Relaxed structures: Ru2CoCu4Al

In Ru2CoCu4Al, one Al atom in 4 was replaced by Zn, Sn or Pb. All runs used one cell of 32 atoms, in which the atoms and the lattice relaxed.

Zn substituting for Al in Ru2CoCu4Al (R3m), 1 in 4, spin-polarized, relaxed in r2SCAN:
{"group": "R3m", "cell": {"a": 8.243, "c": 20.19}, "sites": [["Al", "9b", 0.1669, 0.3338, 0.8324], ["Co", "3a", 0, 0, 0.0003], ["Co", "9b", 0.1674, 0.3349, 0.3344], ["Cu", "3a", 0, 0, 0.1249], ["Cu", "3a", 0, 0, 0.2505], ["Cu", "3a", 0, 0, 0.3728], ["Cu", "3a", 0, 0, 0.7476], ["Cu", "9b", 0.0008, 0.5004, 0.7497], ["Cu", "9b", 0.1671, 0.3342, 0.7076], ["Cu", "9b", 0.1671, 0.3342, 0.5848], ["Cu", "9b", 0.1674, 0.3347, 0.4586], ["Ru", "3a", 0, 0, 0.6241], ["Ru", "3a", 0, 0, 0.8749], ["Ru", "9b", 0.0005, 0.5002, 0.8762], ["Ru", "9b", 0.1671, 0.3342, 0.96], ["Zn", "3a", 0, 0, 0.4937]]}

Zn substituting for Al in Ru2CoCu4Al (R3m), 1 in 4, spin-polarized, relaxed in PBEsol:
{"group": "R3m", "cell": {"a": 8.169, "c": 20.146}, "sites": [["Al", "9b", 0.1692, 0.3384, 0.8328], ["Co", "3a", 0, 0, 0.9949], ["Co", "9b", 0.1701, 0.3402, 0.3351], ["Cu", "3a", 0, 0, 0.1201], ["Cu", "3a", 0, 0, 0.2455], ["Cu", "3a", 0, 0, 0.3687], ["Cu", "3a", 0, 0, 0.7448], ["Cu", "9b", 0.1691, 0.3382, 0.0837], ["Cu", "9b", 0.1692, 0.3383, 0.4599], ["Cu", "9b", 0.1695, 0.339, 0.5866], ["Cu", "9b", 0.1701, 0.3401, 0.7086], ["Ru", "3a", 0, 0, 0.6222], ["Ru", "3a", 0, 0, 0.8729], ["Ru", "9b", 0.169, 0.3381, 0.2121], ["Ru", "9b", 0.1702, 0.3404, 0.9613], ["Zn", "3a", 0, 0, 0.4906]]}

Zn substituting for Al in Ru2CoCu4Al (R3m), 1 in 4, spin-polarized, relaxed in r2SCAN+rVV10:
{"group": "R3m", "cell": {"a": 8.213, "c": 20.12}, "sites": [["Al", "9b", 0.0006, 0.5003, 0.0012], ["Co", "3a", 0, 0, 0.4996], ["Co", "9b", 0.0016, 0.5008, 0.4987], ["Cu", "3a", 0, 0, 0.1272], ["Cu", "3a", 0, 0, 0.2495], ["Cu", "3a", 0, 0, 0.3752], ["Cu", "3a", 0, 0, 0.7524], ["Cu", "9b", 0.0009, 0.5004, 0.2485], ["Cu", "9b", 0.0009, 0.5005, 0.1258], ["Cu", "9b", 0.0012, 0.5006, 0.3747], ["Cu", "9b", 0.167, 0.3339, 0.0837], ["Ru", "3a", 0, 0, 0.6251], ["Ru", "3a", 0, 0, 0.8759], ["Ru", "9b", 0.001, 0.5005, 0.8733], ["Ru", "9b", 0.1668, 0.3336, 0.9571], ["Zn", "3a", 0, 0, 0.0064]]}

Sn substituting for Al in Ru2CoCu4Al (R3m), 1 in 4, spin-polarized, relaxed in r2SCAN:
{"group": "R3m", "cell": {"a": 8.283, "c": 20.388}, "sites": [["Al", "9b", 0.0025, 0.5013, 0.9999], ["Co", "3a", 0, 0, 0.5004], ["Co", "9b", 0.0023, 0.5012, 0.499], ["Cu", "3a", 0, 0, 0.1331], ["Cu", "3a", 0, 0, 0.251], ["Cu", "3a", 0, 0, 0.376], ["Cu", "3a", 0, 0, 0.7527], ["Cu", "9b", 0.001, 0.5005, 0.1251], ["Cu", "9b", 0.0029, 0.5014, 0.2469], ["Cu", "9b", 0.0144, 0.5072, 0.3754], ["Cu", "9b", 0.1674, 0.3348, 0.0845], ["Ru", "3a", 0, 0, 0.6254], ["Ru", "3a", 0, 0, 0.8737], ["Ru", "9b", 0.0017, 0.5009, 0.8732], ["Ru", "9b", 0.1684, 0.3368, 0.9563], ["Sn", "3a", 0, 0, 0.0069]]}

Sn substituting for Al in Ru2CoCu4Al (R3m), 1 in 4, spin-polarized, relaxed in PBEsol:
{"group": "R3m", "cell": {"a": 8.213, "c": 20.313}, "sites": [["Al", "9b", 0.1694, 0.3389, 0.8336], ["Co", "3a", 0, 0, 0.9958], ["Co", "9b", 0.1694, 0.3388, 0.3342], ["Cu", "3a", 0, 0, 0.1208], ["Cu", "3a", 0, 0, 0.2456], ["Cu", "3a", 0, 0, 0.3643], ["Cu", "3a", 0, 0, 0.7456], ["Cu", "9b", 0.1677, 0.3354, 0.0825], ["Cu", "9b", 0.1689, 0.3377, 0.7088], ["Cu", "9b", 0.1693, 0.3386, 0.5874], ["Cu", "9b", 0.1751, 0.3502, 0.4587], ["Ru", "3a", 0, 0, 0.6256], ["Ru", "3a", 0, 0, 0.8743], ["Ru", "9b", 0.1669, 0.3338, 0.2126], ["Ru", "9b", 0.1692, 0.3384, 0.9612], ["Sn", "3a", 0, 0, 0.4909]]}

Sn substituting for Al in Ru2CoCu4Al (R3m), 1 in 4, spin-polarized, relaxed in r2SCAN+rVV10:
{"group": "R3m", "cell": {"a": 8.255, "c": 20.314}, "sites": [["Al", "9b", 0.0026, 0.5013, 0.0002], ["Co", "3a", 0, 0, 0.5002], ["Co", "9b", 0.0024, 0.5012, 0.4988], ["Cu", "3a", 0, 0, 0.1331], ["Cu", "3a", 0, 0, 0.2511], ["Cu", "3a", 0, 0, 0.3761], ["Cu", "3a", 0, 0, 0.7526], ["Cu", "9b", 0.001, 0.5005, 0.1251], ["Cu", "9b", 0.0028, 0.5014, 0.247], ["Cu", "9b", 0.0142, 0.5071, 0.3753], ["Cu", "9b", 0.1673, 0.3346, 0.0845], ["Ru", "3a", 0, 0, 0.6252], ["Ru", "3a", 0, 0, 0.8737], ["Ru", "9b", 0.0017, 0.5009, 0.8733], ["Ru", "9b", 0.1683, 0.3367, 0.9562], ["Sn", "3a", 0, 0, 0.0071]]}

Pb substituting for Al in Ru2CoCu4Al (R3m), 1 in 4, spin-polarized, relaxed in r2SCAN:
{"group": "R3m", "cell": {"a": 8.304, "c": 20.451}, "sites": [["Al", "9b", 0.0032, 0.5016, 0.9994], ["Co", "3a", 0, 0, 0.5007], ["Co", "9b", 0.0031, 0.5015, 0.4987], ["Cu", "3a", 0, 0, 0.1358], ["Cu", "3a", 0, 0, 0.2519], ["Cu", "3a", 0, 0, 0.376], ["Cu", "3a", 0, 0, 0.7535], ["Cu", "9b", 0.0009, 0.5004, 0.1249], ["Cu", "9b", 0.0037, 0.5019, 0.2464], ["Cu", "9b", 0.02, 0.51, 0.3755], ["Cu", "9b", 0.1692, 0.3385, 0.0845], ["Pb", "3a", 0, 0, 0.0093], ["Ru", "3a", 0, 0, 0.6255], ["Ru", "3a", 0, 0, 0.8737], ["Ru", "9b", 0.0022, 0.5011, 0.873], ["Ru", "9b", 0.1694, 0.3388, 0.9554]]}

Pb substituting for Al in Ru2CoCu4Al (R3m), 1 in 4, spin-polarized, relaxed in PBEsol:
{"group": "R3m", "cell": {"a": 8.232, "c": 20.374}, "sites": [["Al", "9b", 0.0057, 0.5029, 0.9994], ["Co", "3a", 0, 0, 0.504], ["Co", "9b", 0.0056, 0.5028, 0.4989], ["Cu", "3a", 0, 0, 0.1378], ["Cu", "3a", 0, 0, 0.2547], ["Cu", "3a", 0, 0, 0.3787], ["Cu", "3a", 0, 0, 0.7547], ["Cu", "9b", 0.0037, 0.5018, 0.1245], ["Cu", "9b", 0.0054, 0.5027, 0.2456], ["Cu", "9b", 0.0216, 0.5108, 0.375], ["Cu", "9b", 0.1677, 0.3353, 0.0844], ["Pb", "3a", 0, 0, 0.0108], ["Ru", "3a", 0, 0, 0.6254], ["Ru", "3a", 0, 0, 0.8739], ["Ru", "9b", 0.0051, 0.5025, 0.8721], ["Ru", "9b", 0.1677, 0.3353, 0.9532]]}

Pb substituting for Al in Ru2CoCu4Al (R3m), 1 in 4, spin-polarized, relaxed in r2SCAN+rVV10:
{"group": "R3m", "cell": {"a": 8.275, "c": 20.373}, "sites": [["Al", "9b", 0.0033, 0.5016, 0.9997], ["Co", "3a", 0, 0, 0.5005], ["Co", "9b", 0.003, 0.5015, 0.4985], ["Cu", "3a", 0, 0, 0.1358], ["Cu", "3a", 0, 0, 0.2519], ["Cu", "3a", 0, 0, 0.3761], ["Cu", "3a", 0, 0, 0.7534], ["Cu", "9b", 0.0009, 0.5005, 0.125], ["Cu", "9b", 0.0036, 0.5018, 0.2465], ["Cu", "9b", 0.0197, 0.5098, 0.3755], ["Cu", "9b", 0.1691, 0.3381, 0.0845], ["Pb", "3a", 0, 0, 0.0094], ["Ru", "3a", 0, 0, 0.6253], ["Ru", "3a", 0, 0, 0.8737], ["Ru", "9b", 0.0022, 0.5011, 0.873], ["Ru", "9b", 0.1693, 0.3386, 0.9553]]}
